Computed properties of Sr2MnPbTe4 (P2/m)

This crystal was derived from Sr2CaPbTe4 (P2/m) by replacing Ca by Mn.

We optimised the atoms and lattice with plane-wave r2SCAN, keeping the symmetry. For comparison we relaxed it with the hybrid HSE06 and PBEsol.

Computing times, on virtual CPUs of a shared AMD EPYC server
Method | k-points | One run
r2SCAN | 5×8×5 | 3.2 min on 2 CPUs
PBEsol | 5×8×5 | 1.7 min on 2 CPUs
r2SCAN (second run) | 5×8×5 | 2.2 min on 2 CPUs
HSE06 | 5×8×5 | 2.1 min on 16 CPUs
DD-RSH-CAM | 3×5×3 | 1.9 min on 4 CPUs
PBEsol+DMFT (w2dynamics) | 8×4×4 | not given
One run is the wall time to compute the 8-atom cell from scratch, at fixed geometry with those k-points, plus any analysis of its bands, orbitals and charges, which differs between methods. One run of DD-RSH-CAM leaves out the run for its permittivity. DMFT's k-points and times are for primitive cells, which can have fewer atoms, and one run covers its bands and all the iterations of its loop.

Spin-orbit coupling is left out of the properties listed below, though the crystal holds Pb and Te. The formation energy's elemental references include antiferromagnetic fcc Mn. Bulk Sr2MnPbTe4 was computed with parallel spins. At its relaxed geometry under PBEsol, the lower of two antiparallel starts ends within 15 meV per magnetic atom, so the true order is left open.

data_Sr2MnPbTe4
_symmetry_space_group_name_H-M 'P2/m'
_symmetry_Int_Tables_number 10
_cell_length_a 7.908
_cell_length_b 4.57
_cell_length_c 7.954
_cell_angle_alpha 90
_cell_angle_beta 109.34
_cell_angle_gamma 90
loop_
_atom_site_label
_atom_site_fract_x
_atom_site_fract_y
_atom_site_fract_z
Mn1 0.5 0.5 0
Sr1 0 0 0
Sr2 0 0.5 0.5
Te1 0.7236 0 0.2274
Te2 0.2668 0.5 0.2398
Pb1 0.5 0 0.5

Property | Method and value
Band gap (eV) | r2SCAN gives 1.75, HSE06 gives 2.12, PBEsol gives 0.78
Formation energy (eV/atom) | r2SCAN gives −1.209, HSE06 gives −1.198, PBEsol gives −0.864
Spin moment per atom (μB) | r2SCAN gives 0.62, HSE06 gives 0.62, PBEsol gives 0.62
Volume per atom (Å³) | r2SCAN gives 33.90, HSE06 gives 33.80, PBEsol gives 32.29
Bulk modulus (GPa) | PBEsol gives 42

In r2SCAN the valence edge is mainly Te p; the conduction edge is mainly Mn d. Dynamical mean-field theory (PBEsol+DMFT in w2dynamics; U = 6 eV and J = 0.76 eV on Mn d; a static U of 2 eV on Te p) describes the paramagnet at 600 K. Such results depend on U and J, and a gap is typically 0.6 eV off. The paramagnet is an insulator, whose states are 7% Mn d just below the gap and 1% just above. It has a gap of about 2.3 eV and unscreened d moments of up to 4.9 μB.

At 0 K, r2SCAN finds no imaginary vibration at the zone centre.